Crystal record: La2Pd2GeAs (P-6m2)

The starting structure is a calculated one from the Open Quantum Materials Database.

Our DFT code relaxed the cell in r2SCAN, with our DFT code's soft PAW datasets, plane waves to 500 eV, Gaussian smearing of 0.1 eV. A copy was also relaxed with PBEsol (our DFT code).

Computing times, on virtual CPUs of a shared AMD EPYC server
Method | k-points | One run
r2SCAN (our DFT code) | 10×10×5 | 56 s on 1 CPU
PBEsol (our DFT code) | 10×10×5 | 28 s on 1 CPU
LAK (VASP) | 10×10×5 | not given
HSE06 (our DFT code) | 8×8×4 | 1.9 min on 4 CPUs
One run is the wall time to compute the 6-atom cell from scratch, at fixed geometry with those k-points, plus any analysis of its bands, orbitals and charges, which differs between methods.

The plasma energy is the unscreened one, from the bands' slopes on the Fermi surface, which was sampled on a fine grid of its own, and not on the k-mesh. It is not the plasmon's energy, which is shifted by transitions between bands. Among metals that have been measured, Drude fits to optical data mostly come within 10% of such values for simple and noble metals. They are up to about 40% lower for transition metals and their compounds, and lower still for strongly correlated ones. The mean over directions is a root mean square, and can be far from the value in any one direction: here the values in the basal plane and along c differ by a factor of up to 3.2. The resistivity is only the part that phonons cause in a perfect, ordered crystal, by the Boltzmann equation with harmonic phonons and no thermal expansion. In tests, half of 74 compounds measured 1.1 to 2 times r2SCAN's value, or 1.2 to 2.1 times PBEsol's, in part from their defects. A quarter measured more, carbides often several times as much, and a few about a third less than was computed. The mean over directions is the inverse of the mean conductivity, and is near a polycrystal's value.

The crystal is hexagonal (P-6m2). Its primitive cell in fractional coordinates:
a, b, c = 4.369, 4.369, 8.291 Å; α, β, γ = 90°, 90°, 120°
Ge 0.3333 0.6667 0.5
As 0.6667 0.3333 0
Pd 0.3333 0.6667 0
Pd 0.6667 0.3333 0.5
La 0 0 0.248
La 0 0 0.752

At 0 K, r2SCAN finds no imaginary vibration in a supercell of 192 atoms, though the machine-learned potential PET-OMAD-S finds it unstable, with imaginary vibration at the zone centre (down to 43i cm⁻¹).

Formation energy (eV/atom): r2SCAN gives −1.208, PBEsol gives −1.099
Volume per atom (Å³): r2SCAN gives 22.84, PBEsol gives 22.01
Resistivity from phonons at 300 K (mean over directions), in μΩ cm: r2SCAN gives 65.2, PBEsol gives 87.1
Drude plasma energy (mean over directions), in eV: r2SCAN gives 3.06, PBEsol gives 3.00

It has no band gap in r2SCAN. It has none in HSE06 either.